Relaxed structures: WMoN2

A uniaxial stress strained WMoN2 along [010]. Positive strain is tensile. Indices refer to the conventional cell of the ordered crystal (C2/m). On the hexagonal axes of the simpler crystal in which Mo and W aren't told apart, [010] is of the type <11-20>. The atoms and the rest of the lattice relaxed, so that the only stress is the imposed one.

WMoN2 (C2/m), unstable to distortion according to a learned potential, relaxed in PBE (Quantum ESPRESSO):
{"group": "C2/m", "cell": {"a": 12.501, "b": 2.854, "c": 7.581, "beta": 115.98}, "sites": [["Mo", "2a", 0, 0, 0], ["Mo", "4i", 0.166, 0, 0.8347], ["N", "4i", 0.0295, 0, 0.3081], ["N", "4i", 0.1397, 0.5, 0.0294], ["N", "4i", 0.1939, 0.5, 0.6371], ["W", "2d", 0, 0.5, 0.5], ["W", "4i", 0.167, 0.5, 0.3307]]}

WMoN2 (C2/m), -1% uniaxial strain along [010], relaxed in PBE (Quantum ESPRESSO):
{"group": "C2/m", "cell": {"a": 12.531, "b": 2.826, "c": 7.598, "beta": 115.94}, "sites": [["Mo", "2a", 0, 0, 0], ["Mo", "4i", 0.166, 0, 0.8348], ["N", "4i", 0.0289, 0, 0.307], ["N", "4i", 0.1402, 0.5, 0.0303], ["N", "4i", 0.1934, 0.5, 0.6359], ["W", "2d", 0, 0.5, 0.5], ["W", "4i", 0.1669, 0.5, 0.3304]]}

WMoN2 (C2/m), -0.5% uniaxial strain along [010], relaxed in PBE (Quantum ESPRESSO):
{"group": "C2/m", "cell": {"a": 12.516, "b": 2.84, "c": 7.59, "beta": 115.96}, "sites": [["Mo", "2a", 0, 0, 0], ["Mo", "4i", 0.166, 0, 0.8347], ["N", "4i", 0.0292, 0, 0.3076], ["N", "4i", 0.14, 0.5, 0.0299], ["N", "4i", 0.1936, 0.5, 0.6365], ["W", "2d", 0, 0.5, 0.5], ["W", "4i", 0.167, 0.5, 0.3305]]}

WMoN2 (C2/m), +0.5% uniaxial strain along [010], relaxed in PBE (Quantum ESPRESSO):
{"group": "C2/m", "cell": {"a": 12.486, "b": 2.868, "c": 7.573, "beta": 115.99}, "sites": [["Mo", "2a", 0, 0, 0], ["Mo", "4i", 0.1659, 0, 0.8346], ["N", "4i", 0.0298, 0, 0.3087], ["N", "4i", 0.1395, 0.5, 0.0289], ["N", "4i", 0.1942, 0.5, 0.6376], ["W", "2d", 0, 0.5, 0.5], ["W", "4i", 0.1671, 0.5, 0.3308]]}

WMoN2 (C2/m), +1% uniaxial strain along [010], relaxed in PBE (Quantum ESPRESSO):
{"group": "C2/m", "cell": {"a": 12.472, "b": 2.883, "c": 7.564, "beta": 116.0}, "sites": [["Mo", "2a", 0, 0, 0], ["Mo", "4i", 0.1659, 0, 0.8345], ["N", "4i", 0.0301, 0, 0.3093], ["N", "4i", 0.1392, 0.5, 0.0284], ["N", "4i", 0.1945, 0.5, 0.6381], ["W", "2d", 0, 0.5, 0.5], ["W", "4i", 0.1671, 0.5, 0.3309]]}

WMoN2 (C2/m), +1% uniaxial strain along [010], other dimensions held, relaxed in PBE (Quantum ESPRESSO):
{"group": "C2/m", "cell": {"a": 12.501, "b": 2.883, "c": 7.582, "beta": 115.98}, "sites": [["Mo", "2a", 0, 0, 0], ["Mo", "4i", 0.1659, 0, 0.8345], ["N", "4i", 0.03, 0, 0.3091], ["N", "4i", 0.1394, 0.5, 0.0287], ["N", "4i", 0.1944, 0.5, 0.6378], ["W", "2d", 0, 0.5, 0.5], ["W", "4i", 0.1671, 0.5, 0.3308]]}
